Relaxed structures: MoPt2Si3

In MoPt2Si3, one Si atom in 12 (next to 1 Mo, 5 Pt and 2 Si) was replaced by In or Sn. All runs used one cell of 24 atoms, in which the atoms and the lattice relaxed.

MoPt2Si3 (Pmc21), relaxed in BEEF-vdW (VASP):
{"group": "Pmc2_1", "cell": {"a": 3.498, "b": 9.286, "c": 5.547}, "sites": [["Mo", "2a", 0, 0.1054, 0.5008], ["Pt", "2a", 0, 0.213, 0.0003], ["Pt", "2b", 0.5, 0.4696, 0.9994], ["Si", "2a", 0, 0.3718, 0.6558], ["Si", "2b", 0.5, 0.0627, 0.8258], ["Si", "2b", 0.5, 0.2782, 0.3183]]}

In substituting for Si (next to 1 Mo, 5 Pt and 2 Si) in MoPt2Si3 (Pmc21), 1 in 12, relaxed in r2SCAN (our DFT code):
24
Lattice="3.5012 -0.0109 -5.5377 -3.5012 -0.0109 -5.5377 0 9.3162 0.0181" pbc="T T T"
Mo 0 0.9 -11.054
Pt 0 7.295 -11.049
Si 0 5.861 -9.198
Pt 0 1.93 -8.311
Pt -1.647 4.37 -8.322
Pt 1.647 4.37 -8.322
Mo 0 8.321 -8.283
Si -1.763 0.56 -7.34
Si 1.763 0.56 -7.34
Si -1.729 6.694 -7.258
Si 1.729 6.694 -7.258
Si 0 3.427 -6.447
Mo 0 0.958 -5.556
Pt -1.522 5.022 -5.481
Pt 1.522 5.022 -5.481
Pt 0 7.398 -5.507
Si -1.752 8.707 -4.556
Si 1.752 8.707 -4.556
Si -1.731 2.577 -4.508
Si 1.731 2.577 -4.508
Si 0 5.815 -3.594
Pt 0 1.863 -2.857
Mo 0 8.284 -2.73
In 0 3.589 -0.902

In substituting for Si (next to 1 Mo, 5 Pt and 2 Si) in MoPt2Si3 (Pmc21), 1 in 12, relaxed in PBEsol (our DFT code):
24
Lattice="3.4958 -0.0063 -5.5082 -3.4958 -0.0063 -5.5082 0 9.2593 0.0105" pbc="T T T"
Mo 0 0.904 -11.001
Si 0 5.82 -9.172
Pt 0 1.912 -8.281
Pt -1.635 4.33 -8.265
Pt 1.635 4.33 -8.265
Mo 0 8.277 -8.252
Si -1.761 0.557 -7.298
Si 1.761 0.557 -7.298
Si -1.724 6.664 -7.229
Si 1.724 6.664 -7.229
Si 0 3.413 -6.417
Mo 0 0.958 -5.532
Pt 0 7.364 -5.496
Pt -1.522 5.012 -5.437
Pt 1.522 5.012 -5.437
Si -1.729 2.561 -4.49
Si 1.729 2.561 -4.49
Si -1.748 8.665 -4.534
Si 1.748 8.665 -4.534
Si 0 5.778 -3.571
Pt 0 1.853 -2.847
Mo 0 8.237 -2.726
In 0 3.575 -0.893
Pt 0 7.283 0.005

In substituting for Si (next to 1 Mo, 5 Pt and 2 Si) in MoPt2Si3 (Pmc21), 1 in 12, relaxed in BEEF-vdW (VASP):
24
Lattice="3.5149 -0.0052 -5.5858 -3.5149 -0.0052 -5.5858 0 9.4063 0.0086" pbc="T T T"
Mo 0 0.922 -11.152
Pt 0 7.395 -11.16
Si 0 5.94 -9.29
Pt 0 1.936 -8.388
Pt -1.645 4.413 -8.402
Pt 1.645 4.413 -8.402
Mo 0 8.404 -8.366
Si -1.77 0.545 -7.389
Si 1.77 0.545 -7.389
Si -1.734 6.767 -7.34
Si 1.734 6.767 -7.34
Si 0 3.455 -6.503
Mo 0 0.979 -5.609
Pt 0 7.497 -5.568
Pt -1.524 5.092 -5.534
Pt 1.524 5.092 -5.534
Si -1.736 2.601 -4.556
Si 1.736 2.601 -4.556
Si -1.756 8.822 -4.588
Si 1.756 8.822 -4.588
Si 0 5.887 -3.629
Pt 0 1.863 -2.887
Mo 0 8.36 -2.762
In 0 3.615 -0.91

In substituting for Si (next to 1 Mo, 5 Pt and 2 Si) in MoPt2Si3 (Pmc21), 1 in 12, relaxed in r2SCAN+SOC (our DFT code):
24
Lattice="3.5042 -0.0114 -5.5306 -3.5042 -0.0114 -5.5306 0 9.3035 0.019" pbc="T T T"
Mo 0 0.897 -11.041
Pt 0 7.28 -11.034
Si 0 5.849 -9.182
Pt 0 1.93 -8.303
Pt -1.65 4.362 -8.31
Pt 1.65 4.362 -8.31
Mo 0 8.31 -8.272
Si -1.765 0.564 -7.336
Si 1.765 0.564 -7.336
Si -1.731 6.685 -7.246
Si 1.731 6.685 -7.246
Si 0 3.422 -6.438
Mo 0 0.956 -5.55
Pt -1.521 5.014 -5.471
Pt 1.521 5.014 -5.471
Pt 0 7.383 -5.499
Si -1.754 8.689 -4.554
Si 1.754 8.689 -4.554
Si -1.731 2.573 -4.501
Si 1.731 2.573 -4.501
Si 0 5.805 -3.585
Pt 0 1.865 -2.854
Mo 0 8.274 -2.725
In 0 3.587 -0.897

In substituting for Si (next to 1 Mo, 5 Pt and 2 Si) in MoPt2Si3 (Pmc21), 1 in 12, relaxed in HSE06 (our DFT code):
24
Lattice="3.482 -0.0059 -5.5248 -3.482 -0.0059 -5.5248 0 9.2732 0.0099" pbc="T T T"
Mo 0 0.904 -11.029
Pt 0 7.276 -11.034
Si 0 5.836 -9.198
Pt 0 1.918 -8.294
Pt -1.633 4.343 -8.307
Pt 1.633 4.343 -8.307
Mo 0 8.291 -8.27
Si -1.754 0.558 -7.314
Si 1.754 0.558 -7.314
Si -1.718 6.674 -7.255
Si 1.718 6.674 -7.255
Si 0 3.412 -6.434
Mo 0 0.958 -5.544
Pt -1.509 5.018 -5.471
Pt 1.509 5.018 -5.471
Pt 0 7.38 -5.501
Si -1.722 2.561 -4.508
Si 1.722 2.561 -4.508
Si -1.743 8.678 -4.543
Si 1.743 8.678 -4.543
Si 0 5.792 -3.589
Pt 0 1.856 -2.848
Mo 0 8.251 -2.73
In 0 3.579 -0.9

Sn substituting for Si (next to 1 Mo, 5 Pt and 2 Si) in MoPt2Si3 (Pmc21), 1 in 12, relaxed in r2SCAN (our DFT code):
24
Lattice="3.5124 -0.0129 -5.5403 -3.5124 -0.0129 -5.5403 0 9.2987 0.0215" pbc="T T T"
Mo 0 0.916 -11.063
Pt 0 7.277 -11.053
Si 0 5.853 -9.181
Pt 0 1.937 -8.31
Pt -1.668 4.359 -8.329
Pt 1.668 4.359 -8.329
Mo 0 8.302 -8.295
Si -1.761 0.549 -7.346
Si 1.761 0.549 -7.346
Si -1.739 6.699 -7.263
Si 1.739 6.699 -7.263
Si 0 3.413 -6.432
Mo 0 0.957 -5.555
Pt -1.549 5.003 -5.499
Pt 1.549 5.003 -5.499
Pt 0 7.367 -5.514
Si -1.761 8.68 -4.569
Si 1.761 8.68 -4.569
Si -1.727 2.551 -4.48
Si 1.727 2.551 -4.48
Si 0 5.809 -3.605
Pt 0 1.871 -2.834
Mo 0 8.272 -2.741
Sn 0 3.577 -0.893

Sn substituting for Si (next to 1 Mo, 5 Pt and 2 Si) in MoPt2Si3 (Pmc21), 1 in 12, relaxed in PBEsol (our DFT code):
24
Lattice="3.5083 -0.0095 -5.5096 -3.5083 -0.0095 -5.5096 0 9.242 0.0158" pbc="T T T"
Mo 0 0.917 -11.007
Si 0 5.811 -9.152
Pt 0 1.918 -8.278
Pt -1.657 4.318 -8.268
Pt 1.657 4.318 -8.268
Mo 0 8.258 -8.261
Si -1.759 0.545 -7.303
Si 1.759 0.545 -7.303
Si -1.734 6.668 -7.232
Si 1.734 6.668 -7.232
Si 0 3.402 -6.402
Mo 0 0.955 -5.53
Pt -1.549 4.993 -5.451
Pt 1.549 4.993 -5.451
Pt 0 7.333 -5.5
Si -1.724 2.533 -4.461
Si 1.724 2.533 -4.461
Si -1.757 8.637 -4.544
Si 1.757 8.637 -4.544
Si 0 5.771 -3.582
Pt 0 1.859 -2.824
Mo 0 8.224 -2.735
Sn 0 3.564 -0.884
Pt 0 7.268 0.008

Sn substituting for Si (next to 1 Mo, 5 Pt and 2 Si) in MoPt2Si3 (Pmc21), 1 in 12, relaxed in BEEF-vdW (VASP):
24
Lattice="3.5263 -0.0088 -5.587 -3.5263 -0.0088 -5.587 0 9.3877 0.0146" pbc="T T T"
Mo 0 0.932 -11.158
Pt 0 7.371 -11.159
Si 0 5.927 -9.27
Pt 0 1.941 -8.385
Pt -1.667 4.399 -8.403
Pt 1.667 4.399 -8.403
Mo 0 8.385 -8.375
Si -1.769 0.532 -7.392
Si 1.769 0.532 -7.392
Si -1.743 6.769 -7.342
Si 1.743 6.769 -7.342
Si 0 3.439 -6.486
Mo 0 0.974 -5.606
Pt 0 7.463 -5.572
Pt -1.55 5.071 -5.547
Pt 1.55 5.071 -5.547
Si -1.765 8.792 -4.598
Si 1.765 8.792 -4.598
Si -1.732 2.574 -4.527
Si 1.732 2.574 -4.527
Si 0 5.88 -3.638
Pt 0 1.872 -2.863
Mo 0 8.349 -2.771
Sn 0 3.605 -0.899

Sn substituting for Si (next to 1 Mo, 5 Pt and 2 Si) in MoPt2Si3 (Pmc21), 1 in 12, relaxed in r2SCAN+SOC (our DFT code):
24
Lattice="3.5163 -0.0136 -5.5321 -3.5163 -0.0136 -5.5321 0 9.2856 0.0227" pbc="T T T"
Mo 0 0.913 -11.048
Pt 0 7.262 -11.036
Si 0 5.841 -9.165
Pt 0 1.937 -8.299
Pt -1.672 4.352 -8.314
Pt 1.672 4.352 -8.314
Mo 0 8.291 -8.282
Si -1.763 0.552 -7.34
Si 1.763 0.552 -7.34
Si -1.741 6.69 -7.25
Si 1.741 6.69 -7.25
Si 0 3.409 -6.42
Mo 0 0.954 -5.547
Pt -1.551 4.995 -5.488
Pt 1.551 4.995 -5.488
Pt 0 7.351 -5.505
Si -1.763 8.662 -4.565
Si 1.763 8.662 -4.565
Si -1.728 2.546 -4.471
Si 1.728 2.546 -4.471
Si 0 5.799 -3.597
Pt 0 1.871 -2.831
Mo 0 8.262 -2.736
Sn 0 3.574 -0.888

Sn substituting for Si (next to 1 Mo, 5 Pt and 2 Si) in MoPt2Si3 (Pmc21), 1 in 12, relaxed in HSE06 (our DFT code):
24
Lattice="3.495 -0.0085 -5.5258 -3.495 -0.0085 -5.5258 0 9.2505 0.0142" pbc="T T T"
Mo 0 0.919 -11.037
Pt 0 7.253 -11.033
Si 0 5.824 -9.174
Pt 0 1.925 -8.292
Pt -1.656 4.328 -8.31
Pt 1.656 4.328 -8.31
Mo 0 8.267 -8.278
Si -1.753 0.548 -7.321
Si 1.753 0.548 -7.321
Si -1.728 6.675 -7.256
Si 1.728 6.675 -7.256
Si 0 3.398 -6.418
Mo 0 0.955 -5.542
Pt -1.54 4.995 -5.486
Pt 1.54 4.995 -5.486
Pt 0 7.343 -5.507
Si -1.753 8.645 -4.554
Si 1.753 8.645 -4.554
Si -1.719 2.531 -4.478
Si 1.719 2.531 -4.478
Si 0 5.782 -3.599
Pt 0 1.865 -2.826
Mo 0 8.234 -2.738
Sn 0 3.566 -0.89
